Computed properties of Ag3Co4Si4 (I-43m)

Ag3Co4Si4 was derived from Mg3Co4Si4 (I-43m) by replacing Mg by Ag.

Structure relaxed by r2SCAN in the program VASP. Also run on that structure: the hybrid HSE06 (VASP). Relaxed separately: PBEsol (VASP) and the machine-learned potential MACE-MPA-0.

Computing times, on virtual CPUs of a shared Intel Xeon server
Method | k-points | One run
r2SCAN (VASP) | 6×6×6 | not given
r2SCAN (GPAW) | 6×6×6 | 1.7 min on 8 CPUs
PBEsol (VASP) | 6×6×6 | not given
MS-B86bl (VASP) | 6×6×6 | not given
MS2 (VASP) | 6×6×6 | not given
HSE06 (VASP) | 6×6×6 | not given
MACE-MPA-0 | n/a | under 1 s on 1 CPU
One run is the wall time to compute the 11-atom cell from scratch, at fixed geometry with those k-points, plus any analysis of its bands, orbitals and charges, which differs between methods. HSE06 (VASP) takes its exact exchange from every second k-point along each axis.

A machine-learned potential finds that this structure, once disturbed, distorts and gains at least 37 meV per atom. The properties listed below are for a state with no moment on Co. HSE06 tends to make a metal's bands too wide and its moments too large, so a GGA is often nearer to measurement. The density of states is a broadened average over interpolated bands, and can be 20% or more from the value at the Fermi level itself.

The crystal is cubic (I-43m). Its primitive cell in POSCAR format:
Ag3Co4Si4
1.0
-3.4176 3.4176 3.4176
3.4176 -3.4176 3.4176
3.4176 3.4176 -3.4176
Ag Si Co
3 4 4
Direct
0.5 0.5 0
0.5 0 0.5
0 0.5 0.5
0.6249 0 0
0 0.6249 0
0.3751 0.3751 0.3751
0 0 0.6249
0.2615 0 0
0 0.2615 0
0.7385 0.7385 0.7385
0 0 0.2615

At 0 K, PBEsol finds it unstable, with imaginary vibration at the zone centre (down to 46i cm⁻¹).

Formation energy (eV/atom): r2SCAN gives 0.013, PBEsol gives −0.124, MACE-MPA-0 gives −0.077
Volume per atom (Å³): r2SCAN gives 14.52, PBEsol gives 14.24, MACE-MPA-0 gives 14.65
Density of states within 0.4 eV of E_F (states/eV per atom): r2SCAN gives 0.50, HSE06 gives 0.24, PBEsol gives 0.58
Highest phonon at Γ (cm⁻¹): PBEsol gives 539, MACE-MPA-0 gives 428

It has no band gap in r2SCAN, and the states at the Fermi level are mainly Co d. It has none in HSE06 either.